Relaxed structures: TiNb5

Films of TiNb5 with (100) faces were cut to different thicknesses. Each has the bulk's composition, and bare surfaces. Indices refer to the conventional cell of the ordered crystal (Cmmm). On the cubic axes of the simpler crystal in which Ti and Nb aren't told apart, (100) is of the type {110}. The in-plane lattice was held at the bulk's, and all atoms relaxed.

TiNb5 (Cmmm), relaxed in PBEsol:
{"group": "Cmmm", "cell": {"a": 4.608, "b": 13.79, "c": 3.27}, "sites": [["Nb", "2c", 0, 0.5, 0.5], ["Nb", "4i", 0, 0.3367, 0], ["Nb", "4j", 0, 0.1689, 0.5], ["Ti", "2a", 0, 0, 0]]}

The (100) surface of TiNb5 (Cmmm), 4.6 Å film, relaxed in r2SCAN:
12
Lattice="13.944 0 0 0 3.3054 0 0 0 15.2993" pbc="T T F"
Nb 2.26 0.003 6.642
Ti 6.972 0.003 6.612
Nb 11.684 0.003 6.642
Nb 0 1.656 6.563
Nb 4.612 1.656 6.556
Nb 9.332 1.656 6.556
Ti 0 0.003 8.688
Nb 4.712 0.003 8.658
Nb 9.232 0.003 8.658
Nb 2.36 1.656 8.743
Nb 6.972 1.656 8.736
Nb 11.584 1.656 8.743

The (100) surface of TiNb5 (Cmmm), 4.6 Å film, relaxed in PBEsol:
12
Lattice="13.7913 0 0 0 3.2704 0 0 0 15.2993" pbc="T T F"
Nb 2.252 0.003 6.631
Ti 6.896 0.003 6.614
Nb 11.54 0.003 6.631
Nb 0 1.639 6.574
Nb 4.567 1.639 6.566
Nb 9.224 1.639 6.566
Ti 0 0.003 8.686
Nb 4.644 0.003 8.668
Nb 9.147 0.003 8.668
Nb 2.328 1.639 8.733
Nb 6.896 1.639 8.726
Nb 11.463 1.639 8.733

The (100) surface of TiNb5 (Cmmm), 6.9 Å film, relaxed in r2SCAN:
18
Lattice="13.944 0 0 0 3.3054 0 0 0 17.5987" pbc="T T F"
Nb 2.261 0.005 6.545
Nb 11.683 0.005 6.545
Nb 0 1.657 6.512
Ti 6.972 0.005 6.65
Nb 4.518 1.657 6.564
Nb 9.426 1.657 6.564
Ti 0 0.005 8.799
Nb 4.62 0.005 8.799
Nb 9.324 0.005 8.799
Nb 2.287 1.657 8.799
Nb 6.972 1.657 8.799
Nb 11.657 1.657 8.799
Ti 6.972 0.005 10.949
Nb 4.518 1.657 11.035
Nb 9.426 1.657 11.035
Nb 2.261 0.005 11.053
Nb 11.683 0.005 11.053
Nb 0 1.657 11.087

The (100) surface of TiNb5 (Cmmm), 6.9 Å film, relaxed in PBEsol:
18
Lattice="13.7913 0 0 0 3.2704 0 0 0 17.5987" pbc="T T F"
Nb 0 1.64 6.534
Nb 2.247 0.005 6.558
Ti 6.896 0.005 6.636
Nb 11.544 0.005 6.558
Nb 4.497 1.64 6.582
Nb 9.294 1.64 6.582
Ti 0 0.005 8.799
Nb 4.572 0.005 8.799
Nb 9.22 0.005 8.799
Nb 2.266 1.64 8.799
Nb 6.896 1.64 8.799
Nb 11.525 1.64 8.799
Nb 2.247 0.004 11.041
Ti 6.896 0.004 10.962
Nb 11.544 0.004 11.041
Nb 4.497 1.64 11.016
Nb 9.294 1.64 11.016
Nb 0 1.64 11.065

The (100) surface of TiNb5 (Cmmm), 9.2 Å film, relaxed in r2SCAN:
24
Lattice="13.944 0 0 0 3.3054 0 0 0 19.898" pbc="T T F"
Nb 2.234 0.006 6.593
Ti 6.972 0.006 6.579
Nb 11.71 0.006 6.593
Nb 0 1.658 6.573
Nb 4.504 1.658 6.596
Nb 9.44 1.658 6.596
Nb 6.972 1.658 8.711
Ti 0 0.006 8.832
Nb 4.665 0.006 8.754
Nb 9.279 0.006 8.754
Nb 2.326 1.658 8.81
Nb 11.618 1.658 8.81
Nb 2.307 0.006 11.144
Ti 6.972 0.006 11.066
Nb 11.637 0.006 11.144
Nb 4.646 1.658 11.088
Nb 9.298 1.658 11.088
Nb 0 1.658 11.187
Ti 0 0.006 13.319
Nb 4.738 0.006 13.305
Nb 9.206 0.006 13.305
Nb 2.468 1.658 13.302
Nb 6.972 1.658 13.326
Nb 11.476 1.658 13.302

The (100) surface of TiNb5 (Cmmm), 9.2 Å film, relaxed in PBEsol:
24
Lattice="13.7913 0 0 0 3.2704 0 0 0 19.898" pbc="T T F"
Nb 2.228 0.006 6.602
Ti 6.896 0.006 6.592
Nb 11.563 0.006 6.602
Nb 0 1.641 6.592
Nb 4.481 1.641 6.611
Nb 9.31 1.641 6.611
Nb 6.896 1.641 8.726
Ti 0 0.006 8.83
Nb 4.606 0.006 8.77
Nb 9.186 0.006 8.77
Nb 2.295 1.641 8.815
Nb 11.497 1.641 8.815
Nb 2.29 0.006 11.128
Ti 6.896 0.006 11.068
Nb 11.501 0.006 11.128
Nb 4.601 1.641 11.083
Nb 9.19 1.641 11.083
Nb 0 1.641 11.172
Ti 0 0.006 13.306
Nb 4.667 0.006 13.297
Nb 9.124 0.006 13.297
Nb 2.414 1.641 13.287
Nb 6.896 1.641 13.306
Nb 11.377 1.641 13.287
